Relaxed structures: InAl2As2Sb

In InAl2As2Sb, one In atom in 4 (next to 3 As and 1 Sb) was replaced by Ti, Ga or Sn. All runs used one cell of 24 atoms, in which the atoms and the lattice relaxed.

InAl2As2Sb (Pm), relaxed in r2SCAN (VASP):
{"group": "Pm", "cell": {"a": 7.322, "b": 4.225, "c": 10.365, "beta": 90.04}, "sites": [["Al", "1a", 0.3503, 0, 0.6607], ["Al", "1a", 0.6654, 0, 0.3349], ["Al", "1b", 0.1687, 0.5, 0.3573], ["Al", "1b", 0.8169, 0.5, 0.6484], ["As", "1a", 0.3399, 0, 0.4229], ["As", "1a", 0.6606, 0, 0.097], ["As", "1b", 0.5028, 0.5, 0.7365], ["As", "1b", 0.8281, 0.5, 0.4102], ["In", "1a", 0.9857, 0, 0.0019], ["In", "1b", 0.5117, 0.5, 0.9934], ["Sb", "1a", 0.999, 0, 0.733], ["Sb", "1b", 0.1709, 0.5, 0.1038]]}

InAl2As2Sb (Pm), relaxed in PBEsol (VASP):
{"group": "Pm", "cell": {"a": 7.313, "b": 4.22, "c": 10.335, "beta": 90.04}, "sites": [["Al", "1a", 0.3503, 0, 0.6612], ["Al", "1a", 0.6655, 0, 0.3348], ["Al", "1b", 0.1687, 0.5, 0.3578], ["Al", "1b", 0.817, 0.5, 0.6487], ["As", "1a", 0.3401, 0, 0.4226], ["As", "1a", 0.6603, 0, 0.0961], ["As", "1b", 0.5024, 0.5, 0.7371], ["As", "1b", 0.8282, 0.5, 0.4096], ["In", "1a", 0.9859, 0, 0.002], ["In", "1b", 0.5115, 0.5, 0.9933], ["Sb", "1a", 0.9992, 0, 0.7331], ["Sb", "1b", 0.171, 0.5, 0.1036]]}

InAl2As2Sb (Pm), relaxed in SG4 (VASP):
{"group": "Pm", "cell": {"a": 7.293, "b": 4.21, "c": 10.313, "beta": 90.05}, "sites": [["Al", "1a", 0.1687, 0, 0.3588], ["Al", "1a", 0.8167, 0, 0.6481], ["Al", "1b", 0.3508, 0.5, 0.661], ["Al", "1b", 0.6655, 0.5, 0.335], ["As", "1a", 0.5023, 0, 0.7368], ["As", "1a", 0.8281, 0, 0.4091], ["As", "1b", 0.3404, 0.5, 0.4226], ["As", "1b", 0.6597, 0.5, 0.0966], ["In", "1a", 0.5116, 0, 0.993], ["In", "1b", 0.9855, 0.5, 0.0019], ["Sb", "1a", 0.1712, 0, 0.1045], ["Sb", "1b", 0.9994, 0.5, 0.7326]]}

Ti substituting for In (next to 3 As and 1 Sb) in InAl2As2Sb (Pm), 1 in 4, spin-polarized, relaxed in r2SCAN (VASP):
24
Lattice="-7.2356 4.2026 -0.0144 7.2356 4.2026 0.0144 -0.0205 -4.2026 -10.4031" pbc="T T T"
In -7.125 -0.066 -10.399
In 0.111 0.066 -10.384
As -4.715 0.023 -9.385
As 2.521 -0.023 -9.371
Sb -1.477 2.101 -9.379
Sb -1.157 -2.101 -9.303
Al 2.412 0.01 -6.9
Al 2.412 4.193 -6.9
Al -1.249 2.101 -6.738
Al 6.01 2.101 -6.661
As 1.209 2.101 -6.151
As -5.99 2.101 -6.131
As -2.465 0 -6.001
As -2.465 4.203 -6.001
Al -5.909 2.101 -3.662
Al 1.322 2.101 -3.681
Al -2.55 4.222 -3.534
Al 4.685 4.183 -3.52
Sb 0.003 0.001 -2.772
Sb 0.003 4.202 -2.772
As -3.624 2.101 -2.739
As 3.573 2.101 -2.699
In -3.611 2.101 -0.076
Ti 3.336 2.101 -0.108

Ti substituting for In (next to 3 As and 1 Sb) in InAl2As2Sb (Pm), 1 in 4, spin-polarized, relaxed in PBEsol (VASP):
24
Lattice="-7.2273 4.1841 -0.0041 7.2273 4.1841 0.0041 -0.0058 -4.1841 -10.3709" pbc="T T T"
In -7.094 -0.05 -10.345
In 0.133 0.05 -10.341
As 2.551 -0.088 -9.353
As -4.677 0.088 -9.357
Sb -1.474 2.092 -9.357
Sb -1.18 -2.092 -9.268
Al 2.417 0.001 -6.883
Al 2.417 4.183 -6.883
Al -1.24 2.092 -6.708
Al 6.007 2.092 -6.639
As 1.218 2.092 -6.153
As -5.982 2.092 -6.106
As -2.456 0.004 -5.98
As -2.456 4.18 -5.98
Al 1.321 2.092 -3.679
Al -5.899 2.092 -3.639
Al -2.537 4.188 -3.513
Al 4.691 4.18 -3.509
Sb 0.008 0.004 -2.755
Sb 0.008 4.181 -2.755
As -3.621 2.092 -2.705
As 3.584 2.092 -2.705
Ti 3.385 2.092 -0.163
In 3.573 6.276 -0.05

Ga substituting for In (next to 3 As and 1 Sb) in InAl2As2Sb (Pm), 1 in 4, relaxed in r2SCAN (VASP):
24
Lattice="-7.2868 4.2002 -0.0047 7.2868 4.2002 0.0047 -0.0065 -4.2002 -10.2802" pbc="T T T"
In -7.185 0.001 -10.266
In 0.102 -0.001 -10.261
As 2.513 -0.09 -9.341
As -4.774 0.09 -9.345
Sb -1.338 2.1 -9.262
Sb -1.256 -2.1 -9.205
Al -4.84 0.016 -6.873
Al 2.446 -0.016 -6.868
Al -1.247 2.1 -6.616
Al 6.051 2.1 -6.59
As -6.037 2.1 -6.077
As 1.262 2.1 -6.103
As -2.489 -0.007 -5.915
As -2.489 4.207 -5.915
Al -5.953 2.1 -3.621
Al 1.355 2.1 -3.614
Al -2.568 4.216 -3.452
Al 4.719 4.185 -3.447
Sb 0.005 0.005 -2.757
Sb 0.005 4.196 -2.757
As -3.667 2.1 -2.709
As 3.613 2.1 -2.563
In 3.553 6.3 -0.064
Ga 3.56 2.1 -0.033

Ga substituting for In (next to 3 As and 1 Sb) in InAl2As2Sb (Pm), 1 in 4, relaxed in PBEsol (VASP):
24
Lattice="-7.2761 4.1967 -0.0043 7.2761 4.1967 0.0043 -0.0061 -4.1967 -10.2523" pbc="T T T"
In -7.177 -0.001 -10.237
In 0.099 0.001 -10.232
As 2.511 -0.09 -9.325
As -4.765 0.09 -9.33
Sb -1.252 -2.098 -9.178
Sb -1.339 2.098 -9.239
Al -4.834 0.016 -6.858
Al 2.442 -0.016 -6.853
Al -1.245 2.098 -6.593
Al 6.044 2.098 -6.563
As -6.026 2.098 -6.065
As 1.26 2.098 -6.095
As -2.487 -0.007 -5.901
As -2.487 4.203 -5.901
Al -5.943 2.098 -3.606
Al 1.354 2.098 -3.606
Al -2.565 4.213 -3.437
Al 4.711 4.18 -3.432
Sb 0.004 0.005 -2.749
As -3.657 2.098 -2.691
Sb 0.004 4.191 -2.749
As 3.609 2.098 -2.55
In 3.551 6.295 -0.059
Ga 3.555 2.098 -0.039

Sn substituting for In (next to 3 As and 1 Sb) in InAl2As2Sb (Pm), 1 in 4, relaxed in r2SCAN (VASP):
24
Lattice="-7.314 4.2421 -0.0012 7.314 4.2421 0.0012 -0.0016 -4.2421 -10.4283" pbc="T T T"
As -4.853 -0.039 -9.391
As 2.461 0.039 -9.39
Sb -1.242 -2.121 -9.313
Sb -1.218 2.121 -9.307
Al 2.447 0.004 -6.903
Al 2.447 4.238 -6.903
Al -1.244 2.121 -6.663
Al 6.083 2.121 -6.664
As -6.049 2.121 -6.151
As 1.249 2.121 -6.149
As -2.482 0.002 -6.03
As -2.482 4.24 -6.03
Al -5.972 2.121 -3.677
Al 1.329 2.121 -3.684
Al -2.562 4.234 -3.565
Al 4.752 4.25 -3.563
Sb 0.009 -0.001 -2.799
As -3.671 2.121 -2.759
As 3.643 2.121 -2.814
Sb 0.009 4.243 -2.799
In -3.709 2.121 -0.091
Sn 3.559 2.121 -0.048
In 0.083 4.226 -0.009
In -7.231 4.258 -0.01

Sn substituting for In (next to 3 As and 1 Sb) in InAl2As2Sb (Pm), 1 in 4, relaxed in PBEsol (VASP):
24
Lattice="-7.3131 4.2379 -0.007 7.3131 4.2379 0.007 -0.0099 -4.2379 -10.3759" pbc="T T T"
As -4.862 -0.025 -9.37
As 2.452 0.025 -9.363
Sb -1.27 -2.119 -9.263
Sb -1.179 2.119 -9.248
Al 2.443 -0.001 -6.874
Al 2.443 4.239 -6.874
Al -1.246 2.119 -6.601
Al 6.074 2.119 -6.609
As -6.055 2.119 -6.138
As 1.253 2.119 -6.134
As -2.493 -0.001 -6.006
As -2.493 4.239 -6.006
Al -5.979 2.119 -3.664
Al 1.326 2.119 -3.663
Al -2.573 4.23 -3.539
Al 4.741 4.246 -3.532
Sb -0.003 0 -2.795
As 3.636 2.119 -2.762
Sb -0.003 4.238 -2.795
As -3.678 2.119 -2.746
In -3.722 2.119 -0.097
Sn 3.607 2.119 -0.029
In 0.08 4.203 -0.017
In -7.233 4.273 -0.024

Sn substituting for In (next to 3 As and 1 Sb) in InAl2As2Sb (Pm), 1 in 4, relaxed in SG4 (VASP):
24
Lattice="-7.2873 4.2241 -0.0112 7.2873 4.2241 0.0112 -0.0159 -4.2241 -10.3467" pbc="T T T"
As -4.848 -0.018 -9.346
As 2.44 0.018 -9.334
Sb -1.281 -2.112 -9.219
Sb -1.165 2.112 -9.203
Al 2.431 -0.003 -6.857
Al 2.431 4.227 -6.857
Al -1.246 2.112 -6.56
Al 6.05 2.112 -6.567
As -6.034 2.112 -6.13
As 1.249 2.112 -6.126
As -2.492 -0.001 -5.991
As -2.492 4.225 -5.991
Al -5.957 2.112 -3.663
Al 1.321 2.112 -3.662
Al -2.574 4.218 -3.534
Al 4.713 4.23 -3.522
Sb -0.01 0 -2.799
Sb -0.01 4.224 -2.799
As -3.667 2.112 -2.742
As 3.619 2.112 -2.749
In 3.574 6.336 -0.09
In 0.079 0.044 -0.024
Sn 3.613 2.112 -0.025
In 0.079 4.18 -0.024
